Computed properties of Ba10InAl10Pb (Pmm2)

Ba10InAl10Pb was built from Ba10InAl10Bi (Pmm2; itself made from Ba5Ga5Sn by substitution) by replacing Bi by Pb.

Structure relaxed by r2SCAN in our DFT code. Also run on that structure: PBE (VASP). Relaxed separately: PBEsol (our DFT code) and the machine-learned potential MACE-MPA-0.

Computing times, on virtual CPUs of a shared Intel Xeon (Granite Rapids) server
Method | k-points | One run
r2SCAN (our DFT code) | 6×3×3 | 1.9 min on 2 CPUs
r2SCAN (VASP) | 6×3×3 | not given
PBEsol (our DFT code) | 6×3×3 | 1.9 min on 1 CPU
PBE (VASP) | 6×3×3 | not given
r2SCAN+SOC (our DFT code) | 6×3×3 | 15 min on 6 CPUs
MACE-MPA-0 | n/a | under 1 s on 1 CPU
One run is the wall time to compute the 22-atom cell from scratch, at fixed geometry with those k-points, plus any analysis of its bands, orbitals and charges, which differs between methods.

The density of states is a broadened average over interpolated bands, and can be 20% or more from the value at the Fermi level itself.

The crystal is orthorhombic (Pmm2). Its primitive cell in extended XYZ format, in Å:
22
Lattice="6.0879 0 0 0 11.2529 0 0 0 10.5902" pbc="T T T"
Al 1.638 5.626 8.003
Al 4.45 5.626 8.003
Al 3.044 5.626 10.44
Al 0 7.574 7.064
Al 0 3.679 7.064
Al 4.683 5.626 2.734
Al 1.404 5.626 2.734
Al 0 5.626 5.167
Al 3.044 7.555 1.755
Al 3.044 3.698 1.755
In 0 0 10.581
Ba 0 7.525 0.002
Ba 3.044 8.959 8.822
Ba 3.044 2.294 8.822
Ba 0 0 7.06
Ba 0 3.728 0.002
Ba 3.044 7.552 5.301
Ba 0 8.967 3.535
Ba 0 2.286 3.535
Ba 3.044 0 1.766
Ba 3.044 3.701 5.301
Pb 3.044 0 5.282

Property | r2SCAN | PBEsol | MACE-MPA-0 | PBE
Formation energy (eV/atom) | −0.398 | −0.337 | −0.307 | n/a
Volume per atom (Å³) | 32.98 | 31.30 | 32.85 | n/a
Bulk modulus (GPa) | n/a | n/a | 29 | n/a
Density of states within 0.4 eV of E_F (states/eV per atom) | 0.50 | 0.57 | n/a | 0.57

It has no band gap in r2SCAN, and the states at the Fermi level are mainly Al p, Ba d and In p.

At 0 K, MACE-MPA-0 finds no imaginary vibration in a supercell of 44 atoms.